Orthorhombic AgFe2GaTe4 from first principles

This crystal was derived from AgFe2GaTe4 (I-42m) by rearranging the Fe and Ga atoms into a pattern of space group Aem2.

How was it computed?
We optimised the atoms and lattice with plane-wave PBEsol in our DFT code, keeping the symmetry. We then ran r2SCAN (VASP) on the result. For comparison we relaxed it with the machine-learned potential PET-OMat-S.

Computing times, on virtual CPUs of a shared Intel Xeon server
Method | k-points | One run
PBEsol (our DFT code) | 4×4×4 | 2.8 min on 4 CPUs
r2SCAN (VASP) | 4×4×4 | not given
HSE06 (our DFT code) | 4×4×4 | 9.8 min on 16 CPUs
PET-OMat-S | n/a | under 1 s on 1 CPU
PBEsol+DMFT (w2dynamics) | 6×6×4 | not given
One run is the wall time to compute the 16-atom cell from scratch, at fixed geometry with those k-points, plus any analysis of its bands, orbitals and charges, which differs between methods. DMFT's k-points and times are for primitive cells, which can have fewer atoms, and one run covers its bands and all the iterations of its loop.

Bulk AgFe2GaTe4 (Aem2 order) was computed with parallel spins. At its relaxed geometry under PBEsol, the lower of two antiparallel starts ends about 200 meV per magnetic atom lower, so the moment, gap and stability given are not the ground state's.

Where are the atoms?
data_AgFe2GaTe4
_symmetry_space_group_name_H-M 'Aem2'
_symmetry_Int_Tables_number 39
_cell_length_a 8.533
_cell_length_b 8.541
_cell_length_c 12.095
_cell_angle_alpha 90
_cell_angle_beta 90
_cell_angle_gamma 90
loop_
_atom_site_label
_atom_site_fract_x
_atom_site_fract_y
_atom_site_fract_z
Fe1 0.5 0 0.0048
Ga1 0 0 0.4936
Fe2 0.2533 0.25 0.2504
Ag1 0.7437 0.25 0.25
Te1 0.2635 0.0135 0.3767
Te2 0.4849 0.25 0.119
Te3 0.012 0.25 0.1288

What does the calculation predict?
Formation energy (eV/atom): PBEsol gives 0.108, PET-OMat-S gives 0.015
Spin moment per atom (μB): PBEsol gives 0.82, r2SCAN gives 0.96
Volume per atom (Å³): PBEsol gives 27.55, PET-OMat-S gives 30.05
Bulk modulus (GPa): PET-OMat-S gives 38

It has no band gap in PBEsol, and the states at the Fermi level are mainly Fe d. Dynamical mean-field theory (PBEsol+DMFT in w2dynamics; U = 6.6 eV and J = 0.82 eV on Fe d; a static U of 2 eV on Te p) describes the paramagnet at 600 K. Such results depend on U and J, and some true Mott insulators stay metals. The paramagnet is a bad metal, in which d electrons of Fe scatter too strongly to form quasiparticles, so it has no mass enhancement. It has unscreened d moments of up to 2.7 μB.

What is known of its stability?
At 0 K, PET-OMat-S finds no imaginary vibration at the zone centre. In PBEsol another ordering, of space group C2, lies 8 meV/atom lower.